Relaxed structures: Ge7SeTe6

One point defect at a time was put into Ge7SeTe6: Ge-on-Te antisite (site 1 of 2); Te vacancy (site 2 of 2); Ge-on-Te antisite (site 2 of 2). The perfect cell has 28 atoms. Its lattice was held, and the atoms relaxed.

A neutral Ge-on-Te antisite (site 1 of 2) in Ge7SeTe6 (R3), 28-atom cell, relaxed in r2SCAN (VASP):
28
Lattice="-5.4861 -3.1674 7.3628 0 6.3348 7.3628 -5.4861 3.1674 -7.3628" pbc="T T T"
Se -5.466 3.178 -1.376
Ge -4.514 5.366 -0.265
Ge -3.997 1.467 -0.073
Ge -7.703 2.731 -0.092
Te -10.209 2.323 2.12
Te -3.878 7.702 2.142
Te -2.378 -0.468 2.163
Te -6.294 0.886 2.179
Te -3.15 3.615 2.19
Te -7.046 4.997 2.183
Ge -4.755 -1.034 3.587
Ge -8.615 0.588 3.632
Ge -1.583 1.817 3.587
Ge -9.421 4.568 3.621
Ge -2.224 5.902 3.57
Ge -6.221 7.248 3.591
Ge -5.586 3.139 3.688
Ge -7.854 2.65 5.742
Te -3.896 1.342 5.833
Te -7.063 -1.316 5.879
Te -0.788 4.034 5.9
Te -4.733 5.447 5.884
Te -8.601 6.758 5.858
Ge -6.364 1.056 7.088
Ge -7.166 4.751 7.074
Ge -3.159 3.62 7.307
Se -5.464 3.153 9.669
Ge -5.48 3.169 14.69

A neutral Ge-on-Te antisite (site 1 of 2) in Ge7SeTe6 (R3), 28-atom cell, relaxed in PBEsol (GPAW):
28
Lattice="-5.4521 -3.1478 6.8902 0 6.2956 6.8902 -5.4521 3.1478 -6.8902" pbc="T T T"
Se -5.426 3.157 -1.419
Ge -4.503 5.328 -0.18
Ge -7.675 2.716 -0.058
Ge -10.886 0.01 0.036
Ge -3.976 1.452 -0.044
Te -10.11 2.31 1.903
Te -3.856 7.646 1.948
Te -2.354 -0.44 1.955
Te -6.285 0.887 1.951
Te -3.137 3.587 2.011
Te -6.98 4.962 1.954
Ge -4.742 -1.049 3.377
Ge -1.567 1.805 3.438
Ge -2.189 5.855 3.397
Ge -6.176 7.221 3.43
Ge -8.574 0.603 3.497
Ge -9.257 4.45 3.492
Ge -5.663 3.081 3.568
Ge -7.826 2.701 5.287
Te -3.904 1.333 5.382
Te -4.673 5.405 5.413
Te -8.537 6.706 5.407
Te -7.007 -1.291 5.454
Te -0.791 4.036 5.468
Ge -6.362 1.081 6.782
Ge -7.066 4.745 6.759
Ge -3.162 3.571 6.91
Se -5.43 3.123 8.938

A neutral Ge-on-Te antisite (site 2 of 2) in Ge7SeTe6 (R3), 28-atom cell, relaxed in r2SCAN (VASP):
28
Lattice="-5.4861 -3.1674 7.3628 0 6.3348 7.3628 -5.4861 3.1674 -7.3628" pbc="T T T"
Se -5.458 3.152 -1.349
Ge -3.751 1.464 -0.305
Ge -7.723 2.708 -0.075
Ge -4.737 5.313 -0.065
Te -2.391 -0.451 2.132
Te -3.884 7.675 2.125
Te -6.278 0.89 2.169
Te -10.162 2.255 2.151
Te -3.093 3.63 2.175
Te -7.057 5.007 2.207
Ge -8.572 0.396 3.626
Ge -1.565 1.801 3.582
Ge -5.449 3.172 3.627
Ge -9.493 4.598 3.592
Ge -2.223 6.015 3.638
Ge -6.274 7.285 3.584
Ge -4.886 -1.021 3.663
Ge -7.025 -1.361 5.706
Te -7.866 2.673 5.826
Te -4.685 5.463 5.817
Te -3.928 1.323 5.876
Te -0.795 4.088 5.925
Te -8.601 6.772 5.875
Ge -6.349 0.701 7.075
Ge -5.652 -2.978 7.164
Ge -3.168 3.656 7.303
Ge -7.065 4.95 7.279
Se -5.479 3.177 9.683

A neutral Ge-on-Te antisite (site 2 of 2) in Ge7SeTe6 (R3), 28-atom cell, relaxed in PBEsol (GPAW):
28
Lattice="-5.4521 -3.1478 6.8902 0 6.2956 6.8902 -5.4521 3.1478 -6.8902" pbc="T T T"
Se -5.42 3.151 -1.386
Ge -3.764 1.466 -0.167
Ge -0.186 0.177 -0.075
Ge -7.655 2.682 -0.041
Ge -4.703 5.302 -0.037
Te -2.378 -0.409 1.949
Te -10.102 2.234 1.947
Te -3.871 7.621 1.892
Te -6.24 0.875 1.954
Te -3.058 3.591 1.995
Te -6.997 4.98 2.001
Ge -9.431 4.576 3.394
Ge -6.242 7.248 3.445
Ge -4.891 -1.044 3.481
Ge -8.481 0.311 3.49
Ge -1.531 1.789 3.477
Ge -5.415 3.136 3.469
Ge -2.195 6.034 3.457
Ge -7.008 -1.334 5.299
Te -3.907 1.303 5.44
Te -7.808 2.674 5.356
Te -4.629 5.418 5.364
Te -8.559 6.736 5.417
Te -0.811 4.067 5.481
Ge -6.294 0.703 6.762
Ge -3.169 3.612 6.915
Ge -7.008 4.909 6.86
Se -5.453 3.185 8.916
